Relaxed structures: PdSnS4

In PdSnS4, a fraction x of the Pd atoms was replaced by Pt. Every composition used one cell of 12 atoms with 2 of these sites, and the atoms and the lattice relaxed.

PdSnS4 (started in C2/m), relaxed in LDA (SIESTA):
{"group": "P-1", "cell": {"a": 3.605, "b": 5.611, "c": 6.175, "alpha": 100.95, "beta": 90.01, "gamma": 108.74}, "sites": [["Pd", "1a", 0, 0, 0], ["S", "2i", 0.1357, 0.2715, 0.3573], ["S", "2i", 0.3745, 0.749, 0.0998], ["Sn", "1f", 0.5, 0, 0.5]]}

PdPtSn2S8 (P-1), relaxed in LDA (SIESTA):
{"group": "P-1", "cell": {"a": 5.647, "b": 7.169, "c": 7.171, "alpha": 60.35, "beta": 89.75, "gamma": 70.99}, "sites": [["Pd", "1g", 0, 0.5, 0.5], ["Pt", "1a", 0, 0, 0], ["S", "2i", 0.2483, 0.7391, 0.3613], ["S", "2i", 0.249, 0.2365, 0.8635], ["S", "2i", 0.2682, 0.7548, 0.8893], ["S", "2i", 0.2695, 0.2543, 0.389], ["Sn", "1b", 0, 0, 0.5], ["Sn", "1c", 0, 0.5, 0]]}

PtSnS4 (C2/m), relaxed in rVV10 (our DFT code) (doubtful: it relaxed to a cell whose proportions differ from the given one's by over 8%):
{"group": "C2/m", "cell": {"a": 11.315, "b": 3.678, "c": 6.351, "beta": 101.29}, "sites": [["Pt", "2a", 0, 0, 0], ["S", "4i", 0.1189, 0.5, 0.8958], ["S", "4i", 0.1279, 0, 0.3555], ["Sn", "2d", 0, 0.5, 0.5]]}

PtSnS4 (started in C2/m), relaxed in LDA (SIESTA):
{"group": "P-1", "cell": {"a": 3.603, "b": 5.684, "c": 6.218, "alpha": 101.11, "beta": 90.01, "gamma": 108.45}, "sites": [["Pt", "1a", 0, 0, 0], ["S", "2i", 0.1329, 0.2661, 0.3556], ["S", "2i", 0.3772, 0.7539, 0.1001], ["Sn", "1f", 0.5, 0, 0.5]]}
